Relaxed structures: Mg2ZnO3

In Mg2ZnO3, one Zn atom in 4 was replaced by Li or In. All runs used one cell of 24 atoms, in which the atoms and the lattice relaxed.

Mg2ZnO3 (P42/mmc), relaxed in r2SCAN+D3(BJ)-ATM:
{"group": "P4_2/mmc", "cell": {"a": 5.557, "c": 5.577}, "sites": [["Mg", "4k", 0.2518, 0.5, 0.5], ["O", "2f", 0.5, 0.5, 0.25], ["O", "4j", 0, 0.2514, 0.5], ["Zn", "2e", 0, 0, 0.25]]}

Li substituting for Zn in Mg2ZnO3 (P42/mmc), 1 in 4, spin-polarized, relaxed in r2SCAN:
{"group": "I-42m", "cell": {"a": 7.851, "c": 11.157}, "sites": [["Li", "2b", 0, 0, 0.5], ["Mg", "16j", 0.1219, 0.3747, 0.6253], ["O", "4c", 0, 0.5, 0], ["O", "4d", 0, 0.5, 0.25], ["O", "8i", 0.1249, 0.1249, 0.1247], ["O", "8i", 0.1265, 0.1265, 0.6289], ["Zn", "2a", 0, 0, 0], ["Zn", "4e", 0, 0, 0.2542]]}

Li substituting for Zn in Mg2ZnO3 (P42/mmc), 1 in 4, spin-polarized, relaxed in PBEsol:
{"group": "I-42m", "cell": {"a": 7.866, "c": 11.168}, "sites": [["Li", "2b", 0, 0, 0.5], ["Mg", "16j", 0.1221, 0.3747, 0.6254], ["O", "4c", 0, 0.5, 0], ["O", "4d", 0, 0.5, 0.25], ["O", "8i", 0.1243, 0.1243, 0.1248], ["O", "8i", 0.1264, 0.1264, 0.6289], ["Zn", "2a", 0, 0, 0], ["Zn", "4e", 0, 0, 0.2543]]}

Li substituting for Zn in Mg2ZnO3 (P42/mmc), 1 in 4, spin-polarized, relaxed in r2SCAN+D3(BJ)-ATM:
{"group": "I-42m", "cell": {"a": 7.83, "c": 11.127}, "sites": [["Li", "2b", 0, 0, 0.5], ["Mg", "16j", 0.1219, 0.3746, 0.6253], ["O", "4c", 0, 0.5, 0], ["O", "4d", 0, 0.5, 0.25], ["O", "8i", 0.1249, 0.1249, 0.1249], ["O", "8i", 0.1263, 0.1263, 0.6284], ["Zn", "2a", 0, 0, 0], ["Zn", "4e", 0, 0, 0.2543]]}

In substituting for Zn in Mg2ZnO3 (P42/mmc), 1 in 4, spin-polarized, relaxed in r2SCAN:
{"group": "I-42m", "cell": {"a": 7.945, "c": 11.349}, "sites": [["In", "2b", 0, 0, 0.5], ["Mg", "16j", 0.1189, 0.3732, 0.1262], ["O", "4c", 0, 0.5, 0], ["O", "4d", 0, 0.5, 0.25], ["O", "8i", 0.1258, 0.1258, 0.1221], ["O", "8i", 0.1291, 0.1291, 0.6345], ["Zn", "2a", 0, 0, 0], ["Zn", "4e", 0, 0, 0.2426]]}

In substituting for Zn in Mg2ZnO3 (P42/mmc), 1 in 4, spin-polarized, relaxed in PBEsol:
{"group": "I-42m", "cell": {"a": 7.963, "c": 11.349}, "sites": [["In", "2b", 0, 0, 0.5], ["Mg", "16j", 0.1188, 0.3731, 0.1261], ["O", "4c", 0, 0.5, 0], ["O", "4d", 0, 0.5, 0.25], ["O", "8i", 0.1255, 0.1255, 0.1222], ["O", "8i", 0.129, 0.129, 0.6347], ["Zn", "2a", 0, 0, 0], ["Zn", "4e", 0, 0, 0.2427]]}

In substituting for Zn in Mg2ZnO3 (P42/mmc), 1 in 4, spin-polarized, relaxed in r2SCAN+D3(BJ)-ATM:
{"group": "I-42m", "cell": {"a": 7.924, "c": 11.324}, "sites": [["In", "2b", 0, 0, 0.5], ["Mg", "16j", 0.1189, 0.3732, 0.1262], ["O", "4c", 0, 0.5, 0], ["O", "4d", 0, 0.5, 0.25], ["O", "8i", 0.1258, 0.1258, 0.1221], ["O", "8i", 0.1292, 0.1292, 0.6347], ["Zn", "2a", 0, 0, 0], ["Zn", "4e", 0, 0, 0.2426]]}
